Relaxed structures: Zr2Ti2Si3Ge

In Zr2Ti2Si3Ge, one Si atom in 12 (site 2 of 3) was replaced by Ga or Sb. All runs used one cell of 32 atoms, in which the atoms and the lattice relaxed.

Ga substituting for Si (site 2 of 3) in Zr2Ti2Si3Ge (P1), 1 in 12, relaxed in PBEsol:
32
Lattice="-1.244 -3.6857 7.1782 3.8462 3.6864 6.2365 -5.089 7.3713 0.9422" pbc="T T T"
Si -0.039 1.837 1.421
Si -3.647 3.686 2.722
Si -3.641 7.374 2.722
Zr -1.013 3.656 3.149
Zr -1.012 0 3.171
Ti 1.772 1.843 3.603
Ti -3.321 1.843 4.545
Ti -3.382 5.53 4.525
Si -0.777 -1.842 5.126
Si -0.78 1.844 5.128
Ga -0.827 5.528 5.132
Ge 0.942 0.003 5.267
Ge 0.934 3.693 5.265
Ge -4.146 3.684 6.21
Ti -1.569 0.001 6.771
Ti -1.577 3.64 6.804
Ti -1.58 7.415 6.796
Zr 1.164 1.845 7.249
Zr 1.185 5.528 7.258
Zr -3.923 1.841 8.191
Zr -3.919 5.53 8.184
Si -1.291 1.835 8.636
Si -1.287 5.534 8.582
Si -1.295 9.224 8.611
Si 0.206 -0.004 8.962
Si 0.202 3.687 8.963
Zr -2.252 3.715 10.323
Zr -2.251 7.374 10.345
Ti 0.548 1.843 10.772
Si -2.02 5.529 12.301
Ge -0.31 3.677 12.444
Ti 2.275 0.001 13

Sb substituting for Si (site 2 of 3) in Zr2Ti2Si3Ge (P1), 1 in 12, relaxed in PBEsol:
32
Lattice="-1.2458 -3.7107 7.2085 3.8598 3.7114 6.2643 -5.1043 7.4213 0.9448" pbc="T T T"
Si -0.038 1.836 1.418
Si -3.661 3.721 2.712
Si -3.65 7.424 2.725
Zr -1.02 3.636 3.135
Zr -1.022 0.007 3.186
Ti 1.781 1.832 3.596
Ti -3.328 1.876 4.534
Ti -3.492 5.568 4.525
Si -0.791 -1.852 5.143
Si -0.782 1.852 5.157
Sb -0.889 5.562 5.171
Ge 0.938 0.006 5.294
Ge 1.051 3.633 5.276
Ge -4.162 3.708 6.235
Ti -1.536 0.001 6.814
Ti -1.607 3.614 6.883
Ti -1.61 7.523 6.866
Zr 1.162 1.847 7.295
Zr 1.186 5.565 7.268
Zr -3.934 1.864 8.233
Zr -3.93 5.568 8.212
Si -1.286 5.587 8.635
Si -1.29 1.83 8.691
Si -1.306 9.304 8.664
Si 0.209 -0.016 9.002
Si 0.199 3.713 8.99
Zr -2.256 3.774 10.343
Zr -2.257 7.427 10.391
Ti 0.531 1.853 10.823
Si -2.019 5.571 12.353
Ge -0.191 3.786 12.483
Ti 2.321 0 13.062
